Relaxed structures: Ti5NbN6

Biaxial strain was applied to Ti5NbN6 in the (001) plane. Positive strain is tensile. Indices refer to the conventional cell of the ordered crystal (C2/m). On the cubic axes of the simpler crystal in which Ti and Nb aren't told apart, (001) is of the type {311}. The atoms and the rest of the lattice relaxed, so that the only stress is the imposed one.

Ti5NbN6 (C2/m), -3% biaxial strain in the (001) plane, relaxed in PBEsol:
{"group": "C2/m", "cell": {"a": 9.638, "b": 2.905, "c": 8.509, "beta": 113.24}, "sites": [["N", "4i", 0.003, 0, 0.7564], ["N", "4i", 0.1663, 0.5, 0.0829], ["N", "4i", 0.1762, 0.5, 0.5895], ["Nb", "2c", 0, 0, 0.5], ["Ti", "2a", 0, 0, 0], ["Ti", "4i", 0.1626, 0.5, 0.3311], ["Ti", "4i", 0.1683, 0.5, 0.8352]]}

Ti5NbN6 (C2/m), -1.5% biaxial strain in the (001) plane, relaxed in PBEsol:
{"group": "C2/m", "cell": {"a": 9.787, "b": 2.95, "c": 8.486, "beta": 114.25}, "sites": [["N", "4i", 0.0022, 0, 0.7561], ["N", "4i", 0.1667, 0.5, 0.0831], ["N", "4i", 0.1754, 0.5, 0.5886], ["Nb", "2c", 0, 0, 0.5], ["Ti", "2a", 0, 0, 0], ["Ti", "4i", 0.1635, 0.5, 0.3311], ["Ti", "4i", 0.1678, 0.5, 0.8349]]}

Ti5NbN6 (C2/m), +1.5% biaxial strain in the (001) plane, relaxed in PBEsol:
{"group": "C2/m", "cell": {"a": 10.085, "b": 3.04, "c": 8.452, "beta": 116.0}, "sites": [["N", "4i", 0.0006, 0, 0.7555], ["N", "4i", 0.1674, 0.5, 0.0834], ["N", "4i", 0.1739, 0.5, 0.587], ["Nb", "2c", 0, 0, 0.5], ["Ti", "2a", 0, 0, 0], ["Ti", "4i", 0.1648, 0.5, 0.3311], ["Ti", "4i", 0.1668, 0.5, 0.8344]]}

Ti5NbN6 (C2/m), +3% biaxial strain in the (001) plane, relaxed in PBEsol:
{"group": "C2/m", "cell": {"a": 10.234, "b": 3.085, "c": 8.437, "beta": 116.74}, "sites": [["N", "4i", 0.0001, 0, 0.2448], ["N", "4i", 0.1677, 0.5, 0.0835], ["N", "4i", 0.1731, 0.5, 0.5864], ["Nb", "2c", 0, 0, 0.5], ["Ti", "2a", 0, 0, 0], ["Ti", "4i", 0.1656, 0.5, 0.331], ["Ti", "4i", 0.1664, 0.5, 0.8344]]}

Ti5NbN6 (C2/m), +3% biaxial strain in the (001) plane, other dimensions held, relaxed in PBEsol:
{"group": "C2/m", "cell": {"a": 10.234, "b": 3.085, "c": 8.514, "beta": 115.82}, "sites": [["N", "4i", 0.0001, 0, 0.7551], ["N", "4i", 0.1676, 0.5, 0.0835], ["N", "4i", 0.173, 0.5, 0.5866], ["Nb", "2c", 0, 0, 0.5], ["Ti", "2a", 0, 0, 0], ["Ti", "4i", 0.1655, 0.5, 0.3311], ["Ti", "4i", 0.1665, 0.5, 0.8345]]}
